Relaxed structures: Mn4NiZn5

Biaxial strain was applied to Mn4NiZn5 in the (001) plane. Positive strain is tensile. The atoms and the rest of the lattice relaxed, so that the only stress is the imposed one.

Mn4NiZn5 (Cmmm), +1% biaxial strain in the (001) plane, spin-polarized, relaxed in PBEsol (Quantum ESPRESSO):
{"group": "Cmmm", "cell": {"a": 4.165, "b": 20.793, "c": 2.872}, "sites": [["Mn", "4i", 0, 0.1015, 0], ["Mn", "4i", 0, 0.3035, 0], ["Ni", "2b", 0, 0.5, 0], ["Zn", "2d", 0, 0, 0.5], ["Zn", "4j", 0, 0.2027, 0.5], ["Zn", "4j", 0, 0.4051, 0.5]]}

Mn4NiZn5 (Cmmm), +2% biaxial strain in the (001) plane, spin-polarized, relaxed in PBEsol (Quantum ESPRESSO):
{"group": "Cmmm", "cell": {"a": 4.206, "b": 20.998, "c": 2.83}, "sites": [["Mn", "4i", 0, 0.1021, 0], ["Mn", "4i", 0, 0.3043, 0], ["Ni", "2b", 0, 0.5, 0], ["Zn", "2d", 0, 0, 0.5], ["Zn", "4j", 0, 0.2036, 0.5], ["Zn", "4j", 0, 0.4055, 0.5]]}

Mn4NiZn5 (Cmmm), +3% biaxial strain in the (001) plane, spin-polarized, relaxed in PBEsol (Quantum ESPRESSO):
{"group": "Cmmm", "cell": {"a": 4.248, "b": 21.204, "c": 2.794}, "sites": [["Mn", "4i", 0, 0.1027, 0], ["Mn", "4i", 0, 0.3052, 0], ["Ni", "2b", 0, 0.5, 0], ["Zn", "2d", 0, 0, 0.5], ["Zn", "4j", 0, 0.2045, 0.5], ["Zn", "4j", 0, 0.406, 0.5]]}

Mn4NiZn5 (Cmmm), +3% biaxial strain in the (001) plane, other dimensions held, spin-polarized, relaxed in PBEsol (Quantum ESPRESSO):
{"group": "Cmmm", "cell": {"a": 4.248, "b": 21.204, "c": 2.92}, "sites": [["Mn", "4i", 0, 0.1018, 0], ["Mn", "4i", 0, 0.304, 0], ["Ni", "2b", 0, 0.5, 0], ["Zn", "2d", 0, 0, 0.5], ["Zn", "4j", 0, 0.2032, 0.5], ["Zn", "4j", 0, 0.4059, 0.5]]}
